Relaxed structures: Au12Ge

Films of Au12Ge with (001) faces were cut to different thicknesses. Each has the bulk's composition, and bare surfaces. The in-plane lattice was held at the bulk's, and all atoms relaxed.

Au12Ge (Im-3), relaxed in PBEsol:
{"group": "Im-3", "cell": {"a": 7.673}, "sites": [["Au", "24g", 0, 0.3127, 0.1845], ["Ge", "2a", 0, 0, 0]]}

The (001) surface of Au12Ge (Im-3), 3.8 Å film, relaxed in r2SCAN:
13
Lattice="7.748 0 0 0 7.748 0 0 0 15.8658" pbc="T T F"
Au 1.392 0 6.545
Au 6.356 0 6.545
Au 3.874 1.409 6.548
Au 3.874 6.339 6.548
Au 1.412 2.513 7.933
Au 6.336 2.513 7.933
Ge 3.874 3.874 7.933
Au 1.412 5.235 7.933
Au 6.336 5.235 7.933
Au 1.392 0 9.321
Au 6.356 0 9.321
Au 3.874 1.409 9.318
Au 3.874 6.339 9.318

The (001) surface of Au12Ge (Im-3), 3.8 Å film, relaxed in PBEsol:
13
Lattice="7.6734 0 0 0 7.6734 0 0 0 15.8658" pbc="T T F"
Au 1.381 0 6.556
Au 6.292 0 6.556
Au 3.837 1.399 6.564
Au 3.837 6.274 6.564
Au 1.406 2.479 7.933
Au 6.268 2.479 7.933
Ge 3.837 3.837 7.933
Au 1.406 5.194 7.933
Au 6.268 5.194 7.933
Au 1.381 0 9.31
Au 6.292 0 9.31
Au 3.837 1.399 9.302
Au 3.837 6.274 9.302

The (001) surface of Au12Ge (Im-3), 7.7 Å film, relaxed in r2SCAN:
26
Lattice="7.748 0 0 0 7.748 0 0 0 19.7018" pbc="T T F"
Au 3.874 1.321 6.229
Au 3.874 6.427 6.229
Ge 3.874 3.874 6.559
Au 1.375 0 6.654
Au 6.373 0 6.654
Au 1.994 2.475 7.887
Au 5.754 2.475 7.887
Au 1.994 5.273 7.887
Au 5.754 5.273 7.887
Au 1.458 0 9.412
Au 6.29 0 9.412
Au 0 2.421 9.821
Au 0 5.327 9.821
Au 3.874 1.453 9.881
Au 3.874 6.295 9.881
Au 2.416 3.874 10.29
Au 5.332 3.874 10.29
Au 1.88 1.399 11.815
Au 5.868 1.399 11.815
Au 1.88 6.349 11.815
Au 5.868 6.349 11.815
Au 2.499 3.874 13.048
Au 5.249 3.874 13.048
Ge 0 0 13.142
Au 0 2.553 13.473
Au 0 5.195 13.473

The (001) surface of Au12Ge (Im-3), 7.7 Å film, relaxed in PBEsol:
26
Lattice="7.6734 0 0 0 7.6734 0 0 0 19.7018" pbc="T T F"
Au 1.352 0 6.738
Au 6.321 0 6.738
Au 3.837 1.339 6.689
Au 3.837 6.335 6.689
Ge 3.837 3.837 6.9
Au 1.53 2.465 7.865
Au 6.143 2.465 7.865
Au 1.53 5.208 7.865
Au 6.143 5.208 7.865
Au 1.409 0 9.537
Au 6.264 0 9.537
Au 3.837 1.462 9.521
Au 3.837 6.211 9.521
Au 0 2.374 10.181
Au 2.427 3.837 10.165
Au 5.246 3.837 10.165
Au 0 5.299 10.181
Au 2.306 1.372 11.837
Au 5.367 1.372 11.837
Au 2.306 6.302 11.837
Au 5.367 6.302 11.837
Ge 0 0 12.802
Au 0 2.498 13.013
Au 2.484 3.837 12.964
Au 5.189 3.837 12.964
Au 0 5.175 13.013

The (001) surface of Au12Ge (Im-3), 11.5 Å film, relaxed in r2SCAN:
39
Lattice="7.748 0 0 0 7.748 0 0 0 23.5378" pbc="T T F"
Au 3.874 1.371 6.627
Au 3.874 6.377 6.627
Au 1.372 0 6.665
Au 6.376 0 6.665
Ge 3.874 3.874 6.713
Au 1.504 2.501 7.834
Au 6.244 2.501 7.834
Au 1.504 5.247 7.834
Au 6.244 5.247 7.834
Au 3.874 1.504 9.446
Au 3.874 6.244 9.446
Au 1.446 0 9.457
Au 6.302 0 9.457
Au 2.462 3.874 10.191
Au 5.286 3.874 10.191
Au 0 2.448 10.278
Au 0 5.3 10.278
Ge 0 0 11.769
Au 2.353 1.53 11.769
Au 5.395 1.53 11.769
Au 2.353 6.218 11.769
Au 5.395 6.218 11.769
Au 0 2.448 13.26
Au 2.462 3.874 13.346
Au 5.286 3.874 13.346
Au 0 5.3 13.26
Au 1.446 0 14.081
Au 6.302 0 14.081
Au 3.874 1.504 14.092
Au 3.874 6.244 14.092
Au 1.504 2.501 15.704
Au 6.244 2.501 15.704
Au 1.504 5.247 15.704
Au 6.244 5.247 15.704
Ge 3.874 3.874 16.825
Au 1.372 0 16.873
Au 6.376 0 16.873
Au 3.874 1.371 16.91
Au 3.874 6.377 16.91

The (001) surface of Au12Ge (Im-3), 11.5 Å film, relaxed in PBEsol:
39
Lattice="7.6734 0 0 0 7.6734 0 0 0 23.5378" pbc="T T F"
Au 1.36 0 6.686
Au 6.313 0 6.686
Au 3.837 1.353 6.662
Au 3.837 6.32 6.662
Ge 3.837 3.837 7.014
Au 1.475 2.463 7.9
Au 6.198 2.463 7.9
Au 1.475 5.21 7.9
Au 6.198 5.21 7.9
Au 3.837 1.495 9.447
Au 3.837 6.178 9.447
Au 1.43 0 9.46
Au 6.244 0 9.46
Au 2.438 3.837 10.243
Au 5.235 3.837 10.243
Au 0 2.421 10.321
Au 0 5.253 10.321
Ge 0 0 11.769
Au 2.352 1.476 11.769
Au 5.322 1.476 11.769
Au 2.352 6.197 11.769
Au 5.322 6.197 11.769
Au 0 2.421 13.217
Au 0 5.253 13.217
Au 2.438 3.837 13.295
Au 5.235 3.837 13.295
Au 1.43 0 14.078
Au 6.244 0 14.078
Au 3.837 1.495 14.091
Au 3.837 6.178 14.091
Au 1.475 2.463 15.638
Au 6.198 2.463 15.638
Au 1.475 5.21 15.638
Au 6.198 5.21 15.638
Ge 3.837 3.837 16.524
Au 1.36 0 16.852
Au 6.313 0 16.852
Au 3.837 1.353 16.876
Au 3.837 6.32 16.876
